Crystal record: HfZrSnSiSe8 (Pmmm)

HfZrSnSiSe8 was derived from HfGe2SiO8 (Pmmm; itself made from GeO2 by substitution) by replacing 50% of the Ge by Sn in an ordered pattern, then replacing Ge by Zr, then replacing O by Se.

How was it computed?
The geometry is from PBEsol (VASP, 520 eV cutoff) under symmetry constraints. Values from the machine-learned potential MACE-MPA-0 follow a separate relaxation.

Computing times, on virtual CPUs of a shared server
Method | k-points | One run
PBEsol (VASP) | 8×4×4 | 2.4 min on 6 CPUs
MACE-MPA-0 | n/a | under 1 s on 1 CPU
One run is the wall time to compute the 12-atom cell from scratch, at fixed geometry with those k-points, plus any analysis of its bands, orbitals and charges, which differs between methods.

A machine-learned potential finds that this structure, once disturbed, distorts and gains at least 109 meV per atom. The density of states is a broadened average over interpolated bands, and can be 20% or more from the value at the Fermi level itself.

Where are the atoms?
The crystal is orthorhombic (Pmmm). Its primitive cell in JSON:
{"lattice_angstrom": [[0.0, 3.7806, 0.0], [8.8665, 0.0, 0.0], [0.0, 0.0, -8.914]], "species": ["Se", "Se", "Se", "Se", "Se", "Se", "Se", "Se", "Si", "Sn", "Zr", "Hf"], "fractional": [[0.0, 0.0, 0.3218], [0.5, 0.2932, 0.5], [0.0, 0.0, 0.6782], [0.5, 0.7068, 0.5], [0.0, 0.5, 0.801], [0.5, 0.7962, 0.0], [0.0, 0.5, 0.199], [0.5, 0.2038, 0.0], [0.5, 0.0, 0.5], [0.0, 0.0, 0.0], [0.0, 0.5, 0.5], [0.5, 0.5, 0.0]]}

What is known of its stability?
At 0 K, MACE-MPA-0 finds it unstable, with imaginary vibration at the zone centre (down to 124i cm⁻¹).

What does the calculation predict?
Formation energy (eV/atom): PBEsol gives −0.639, MACE-MPA-0 gives −0.620
Volume per atom (Å³): PBEsol gives 24.90, MACE-MPA-0 gives 25.79
Density of states within 0.4 eV of E_F (states/eV per atom): PBEsol gives 0.27

It has no band gap in PBEsol, and the states at the Fermi level are mainly Se p.